Crystal record: PtPd5TiSi2 (Pm)

This crystal was modelled from PtPd5GeSi2 (Pm; itself made from Pd2Si by substitution) by replacing Ge by Ti.

How was it computed?
Our DFT code relaxed the cell in r2SCAN, with our DFT code's soft PAW datasets, plane waves to 500 eV, Gaussian smearing of 0.1 eV. A copy was also relaxed with the machine-learned potential PET-MAD-S 1.6.

Computing times, on virtual CPUs of a shared Intel Xeon (Granite Rapids) server
Method | k-points | One run
r2SCAN (our DFT code) | 6×10×6 | 2.8 min on 4 CPUs
r2SCAN (VASP) | 6×10×6 | not given
SCAN (VASP) | 6×10×6 | not given
PET-MAD-S 1.6 | n/a | under 1 s on 1 CPU
One run is the wall time to compute the 9-atom cell from scratch, at fixed geometry with those k-points, plus any analysis of its bands, orbitals and charges, which differs between methods.

The density of states is a broadened average over interpolated bands, and can be 20% or more from the value at the Fermi level itself.

What does the calculation predict?
Property | Method and value
Formation energy (eV/atom) | r2SCAN gives −0.650, PET-MAD-S 1.6 gives −0.655
Volume per atom (Å³) | r2SCAN gives 14.63, PET-MAD-S 1.6 gives 14.58
Bulk modulus (GPa) | PET-MAD-S 1.6 gives 169
Density of states at E_F (states/eV per atom) | r2SCAN gives 0.28

It has no band gap in r2SCAN, and the states at the Fermi level are mainly Ti d and Pd d.

What is known of its stability?
At 0 K, PET-MAD-S 1.6 finds no imaginary vibration in a supercell of 18 atoms.

Where are the atoms?
{"space_group": "Pm (No. 6)", "abc_angstrom": [6.667, 3.382, 6.681], "angles": [90, 119.11, 90], "sites": [["Si", "1a", 0.6673, 0, 0.3327], ["Si", "1b", 0.9971, 0.5, 0.004], ["Ti", "1a", 0.3326, 0, 0.666], ["Pd", "1a", 0.7338, 0, 0.737], ["Pd", "1a", 0.2594, 0, 0.9958], ["Pd", "1b", 0.9871, 0.5, 0.6069], ["Pd", "1b", 0.4077, 0.5, 0.3777], ["Pd", "1b", 0.6122, 0.5, 0.0116], ["Pt", "1a", 0.0027, 0, 0.2682]]}